Relaxed structures: Co2AgCu

Biaxial strain was applied to Co2AgCu in the (001) plane. Positive strain is tensile. Indices refer to the conventional cell of the ordered crystal (P2/m). On the hexagonal axes of the simpler crystal in which Cu and Ag aren't told apart, (001) is of the type {0001}. The atoms and the rest of the lattice relaxed, so that the only stress is the imposed one.

Co2AgCu (P2/m), +0.75% biaxial strain in the (001) plane, spin-polarized, relaxed in PBEsol (VASP):
{"group": "P2/m", "cell": {"a": 4.42, "b": 2.61, "c": 4.538, "beta": 108.22}, "sites": [["Ag", "1f", 0, 0.5, 0.5], ["Co", "1a", 0, 0, 0], ["Co", "1e", 0.5, 0.5, 0], ["Cu", "1g", 0.5, 0, 0.5]]}

Co2AgCu (P2/m), +1.5% biaxial strain in the (001) plane, spin-polarized, relaxed in PBEsol (VASP):
{"group": "P2/m", "cell": {"a": 4.453, "b": 2.63, "c": 4.52, "beta": 108.43}, "sites": [["Ag", "1f", 0, 0.5, 0.5], ["Co", "1a", 0, 0, 0], ["Co", "1e", 0.5, 0.5, 0], ["Cu", "1g", 0.5, 0, 0.5]]}

Co2AgCu (P2/m), +2.25% biaxial strain in the (001) plane, spin-polarized, relaxed in PBEsol (VASP):
{"group": "P2/m", "cell": {"a": 4.486, "b": 2.649, "c": 4.504, "beta": 108.64}, "sites": [["Ag", "1f", 0, 0.5, 0.5], ["Co", "1a", 0, 0, 0], ["Co", "1e", 0.5, 0.5, 0], ["Cu", "1g", 0.5, 0, 0.5]]}

Co2AgCu (P2/m), +2.25% biaxial strain in the (001) plane, other dimensions held, spin-polarized, relaxed in PBEsol (VASP):
{"group": "P2/m", "cell": {"a": 4.486, "b": 2.649, "c": 4.565, "beta": 108.4}, "sites": [["Ag", "1f", 0, 0.5, 0.5], ["Co", "1a", 0, 0, 0], ["Co", "1e", 0.5, 0.5, 0], ["Cu", "1g", 0.5, 0, 0.5]]}
